Relaxed structures: MgNb2O6

The crystal structure of MgNb2O6 was changed from Pbcn to P21/c or C2/m. The composition was held, and the atoms and the lattice relaxed within each structure's symmetry.

MgNb2O6 (Pbcn), relaxed in r2SCAN:
{"group": "Pbcn", "cell": {"a": 14.221, "b": 5.716, "c": 5.028}, "sites": [["Mg", "4c", 0, 0.1655, 0.25], ["Nb", "8d", 0.1597, 0.3161, 0.7521], ["O", "8d", 0.0792, 0.1154, 0.9096], ["O", "8d", 0.0958, 0.3948, 0.4287], ["O", "8d", 0.2443, 0.375, 0.0799]]}
